Computed properties of Ta6TiRu (I4/mmm)

This crystal was derived from Ta6VRu (I4/mmm) by replacing V by Ti.

We optimised the atoms and lattice with plane-wave r2SCAN in VASP, keeping the symmetry. We then ran RPA@r2SCAN (VASP) on the result. For comparison we relaxed it with PBEsol (Quantum ESPRESSO) and the machine-learned potential PET-MAD-S 1.6.

Computing times, on virtual CPUs of a shared Intel Xeon server
Method | k-points | One run
r2SCAN (VASP) | 8×8×8 | not given
r2SCAN (GPAW) | 8×8×8 | 8.7 min on 8 CPUs
PBEsol (Quantum ESPRESSO) | 8×8×8 | not given
SCAN+rVV10 (VASP) | 8×8×8 | not given
RPA@r2SCAN (VASP) | n/a | not given
PET-MAD-S 1.6 | n/a | under 1 s on 1 CPU
One run is the wall time to compute the 8-atom cell from scratch, at fixed geometry with those k-points, plus any analysis of its bands, orbitals and charges, which differs between methods. The RPA's time for a cell covers about twenty starts of its program, on the primitive cell and several k-meshes, which count as one run.

The RPA's numerical error is about 5 meV per atom in a crystal with a clear gap and 15 in one without, or at times three times that, so it doesn't resolve smaller differences. The density of states is a broadened average over interpolated bands, and can be 20% or more from the value at the Fermi level itself.

data_Ta6TiRu
_symmetry_space_group_name_H-M 'I4/mmm'
_symmetry_Int_Tables_number 139
_cell_length_a 4.62
_cell_length_b 4.62
_cell_length_c 12.894
_cell_angle_alpha 90
_cell_angle_beta 90
_cell_angle_gamma 90
loop_
_atom_site_label
_atom_site_fract_x
_atom_site_fract_y
_atom_site_fract_z
Ti1 0 0 0
Ru1 0 0 0.5
Ta1 0 0 0.2452
Ta2 0 0.5 0.121

Formation energy (eV/atom): r2SCAN gives −0.140, PBEsol gives −0.130, RPA@r2SCAN gives −0.113, PET-MAD-S 1.6 gives −0.138
Volume per atom (Å³): r2SCAN gives 17.20, PBEsol gives 16.75, PET-MAD-S 1.6 gives 17.19
Bulk modulus (GPa): PET-MAD-S 1.6 gives 154
Density of states at E_F (states/eV per atom): r2SCAN gives 0.98, PBEsol gives 1.02

It has no band gap in r2SCAN, and the states at the Fermi level are mainly Ta d and Ti d.

At 0 K, PET-MAD-S 1.6 finds no imaginary vibration in a supercell of 64 atoms.